Relaxed structures: TiPdAu6

A uniaxial stress strained TiPdAu6 along [100]. Positive strain is tensile. Indices refer to the conventional cell of the ordered crystal (C2/m). On the tetragonal axes of the simpler crystal in which Ti and Pd aren't told apart, [100] is of the type <101>. The atoms and the rest of the lattice relaxed, so that the only stress is the imposed one.

TiPdAu6 (C2/m), relaxed in PBEsol (VASP):
{"group": "C2/m", "cell": {"a": 8.929, "b": 4.043, "c": 8.191, "beta": 117.48}, "sites": [["Au", "4i", 0.0017, 0.5, 0.2471], ["Au", "4i", 0.248, 0, 0.3722], ["Au", "4i", 0.249, 0.5, 0.1226], ["Pd", "2c", 0, 0, 0.5], ["Ti", "2a", 0, 0, 0]]}

TiPdAu6 (C2/m), -2% uniaxial strain along [100], relaxed in r2SCAN (VASP):
{"group": "C2/m", "cell": {"a": 8.81, "b": 4.147, "c": 8.36, "beta": 117.91}, "sites": [["Au", "4i", 0.0019, 0.5, 0.2474], ["Au", "4i", 0.2472, 0, 0.3714], ["Au", "4i", 0.2493, 0.5, 0.122], ["Pd", "2c", 0, 0, 0.5], ["Ti", "2a", 0, 0, 0]]}

TiPdAu6 (C2/m), -2% uniaxial strain along [100], relaxed in PBEsol (VASP):
{"group": "C2/m", "cell": {"a": 8.75, "b": 4.097, "c": 8.244, "beta": 117.7}, "sites": [["Au", "4i", 0.0016, 0.5, 0.2474], ["Au", "4i", 0.248, 0, 0.3723], ["Au", "4i", 0.2493, 0.5, 0.1224], ["Pd", "2c", 0, 0, 0.5], ["Ti", "2a", 0, 0, 0]]}

TiPdAu6 (C2/m), -1% uniaxial strain along [100], relaxed in r2SCAN (VASP):
{"group": "C2/m", "cell": {"a": 8.9, "b": 4.119, "c": 8.332, "beta": 117.79}, "sites": [["Au", "4i", 0.0019, 0.5, 0.2472], ["Au", "4i", 0.2471, 0, 0.3714], ["Au", "4i", 0.2491, 0.5, 0.1221], ["Pd", "2c", 0, 0, 0.5], ["Ti", "2a", 0, 0, 0]]}

TiPdAu6 (C2/m), -1% uniaxial strain along [100], relaxed in PBEsol (VASP):
{"group": "C2/m", "cell": {"a": 8.84, "b": 4.069, "c": 8.215, "beta": 117.54}, "sites": [["Au", "4i", 0.0016, 0.5, 0.2472], ["Au", "4i", 0.248, 0, 0.3723], ["Au", "4i", 0.2491, 0.5, 0.1224], ["Pd", "2c", 0, 0, 0.5], ["Ti", "2a", 0, 0, 0]]}

TiPdAu6 (C2/m), +1% uniaxial strain along [100], relaxed in r2SCAN (VASP):
{"group": "C2/m", "cell": {"a": 9.08, "b": 4.064, "c": 8.299, "beta": 117.8}, "sites": [["Au", "4i", 0.002, 0.5, 0.2468], ["Au", "4i", 0.2472, 0, 0.3715], ["Au", "4i", 0.2488, 0.5, 0.1224], ["Pd", "2c", 0, 0, 0.5], ["Ti", "2a", 0, 0, 0]]}

TiPdAu6 (C2/m), +1% uniaxial strain along [100], relaxed in PBEsol (VASP):
{"group": "C2/m", "cell": {"a": 9.019, "b": 4.016, "c": 8.174, "beta": 117.47}, "sites": [["Au", "4i", 0.0018, 0.5, 0.2469], ["Au", "4i", 0.248, 0, 0.3722], ["Au", "4i", 0.2489, 0.5, 0.1227], ["Pd", "2c", 0, 0, 0.5], ["Ti", "2a", 0, 0, 0]]}

TiPdAu6 (C2/m), +2% uniaxial strain along [100], relaxed in r2SCAN (VASP):
{"group": "C2/m", "cell": {"a": 9.17, "b": 4.036, "c": 8.295, "beta": 117.9}, "sites": [["Au", "4i", 0.0021, 0.5, 0.2465], ["Au", "4i", 0.2473, 0, 0.3716], ["Au", "4i", 0.2487, 0.5, 0.1226], ["Pd", "2c", 0, 0, 0.5], ["Ti", "2a", 0, 0, 0]]}

TiPdAu6 (C2/m), +2% uniaxial strain along [100], relaxed in PBEsol (VASP):
{"group": "C2/m", "cell": {"a": 9.108, "b": 3.989, "c": 8.165, "beta": 117.53}, "sites": [["Au", "4i", 0.002, 0.5, 0.2467], ["Au", "4i", 0.2481, 0, 0.3723], ["Au", "4i", 0.2488, 0.5, 0.1229], ["Pd", "2c", 0, 0, 0.5], ["Ti", "2a", 0, 0, 0]]}

TiPdAu6 (C2/m), +2% uniaxial strain along [100], other dimensions held, relaxed in r2SCAN (VASP):
{"group": "C2/m", "cell": {"a": 9.17, "b": 4.092, "c": 8.348, "beta": 118.22}, "sites": [["Au", "4i", 0.0024, 0.5, 0.2466], ["Au", "4i", 0.2469, 0, 0.3712], ["Au", "4i", 0.2489, 0.5, 0.1226], ["Pd", "2c", 0, 0, 0.5], ["Ti", "2a", 0, 0, 0]]}

TiPdAu6 (C2/m), +2% uniaxial strain along [100], other dimensions held, relaxed in PBEsol (VASP):
{"group": "C2/m", "cell": {"a": 9.108, "b": 4.043, "c": 8.227, "beta": 117.95}, "sites": [["Au", "4i", 0.0022, 0.5, 0.2467], ["Au", "4i", 0.2479, 0, 0.372], ["Au", "4i", 0.249, 0.5, 0.123], ["Pd", "2c", 0, 0, 0.5], ["Ti", "2a", 0, 0, 0]]}
